Ti8TaWCo6 (I4/mmm)

Ti8TaWCo6 was derived from Ti4WCo3 (P4/mmm) by replacing 50% of the W by Ta in an ordered pattern.

We optimised the atoms and lattice with plane-wave r2SCAN in our DFT code, keeping the symmetry. For comparison we relaxed it with the hybrid HSE06 (our DFT code) and PBEsol (our DFT code).

Computing times, on virtual CPUs of a shared AMD EPYC server
Method | k-points | One run
r2SCAN (our DFT code) | 7×7×7 | 1.8 min on 1 CPU
r2SCAN (VASP) | 7×7×7 | not given
PBEsol (our DFT code) | 7×7×7 | 67 s on 1 CPU
r2SCAN (our DFT code, second run) | 7×7×7 | 74 s on 1 CPU
TM (VASP) | 7×7×7 | not given
HSE06 (our DFT code) | 7×7×7 | 61 s on 16 CPUs
One run is the wall time to compute the 16-atom cell from scratch, at fixed geometry with those k-points, plus any analysis of its bands, orbitals and charges, which differs between methods.

The properties listed below are for a state with no moment on Co. HSE06 tends to make a metal's bands too wide and its moments too large, so a GGA is often nearer to measurement. The density of states is a broadened average over interpolated bands, and can be 20% or more from the value at the Fermi level itself.

data_Ti8TaWCo6
_symmetry_space_group_name_H-M 'I4/mmm'
_symmetry_Int_Tables_number 139
_cell_length_a 4.271
_cell_length_b 4.271
_cell_length_c 24.251
_cell_angle_alpha 90
_cell_angle_beta 90
_cell_angle_gamma 90
loop_
_atom_site_label
_atom_site_fract_x
_atom_site_fract_y
_atom_site_fract_z
Ti1 0 0.5 0.0717
Ti2 0 0.5 0.191
Co1 0 0 0.2499
Co2 0 0 0.1338
Co3 0 0 0.3657
Ta1 0 0 0
W1 0 0 0.5

Property | Method and value
Formation energy (eV/atom) | r2SCAN gives −0.195, HSE06 gives −0.041, PBEsol gives −0.295
Volume per atom (Å³) | r2SCAN gives 13.82, HSE06 gives 13.75, PBEsol gives 13.55
Bulk modulus (GPa) | PBEsol gives 190
Density of states within 0.4 eV of E_F (states/eV per atom) | r2SCAN gives 1.05, HSE06 gives 0.70, PBEsol gives 1.09

It has no band gap in r2SCAN, and the states at the Fermi level are mainly Ti d and Co d. It has none in HSE06 either. The force field EAM disagrees on the volume per atom, giving 15.04 Å³.

At 0 K, PBEsol finds no imaginary vibration at the zone centre. Its r2SCAN energy of mixing from Ti4WCo3 and Ti4TaCo3 in the P4/mmm structure is +9 meV/atom.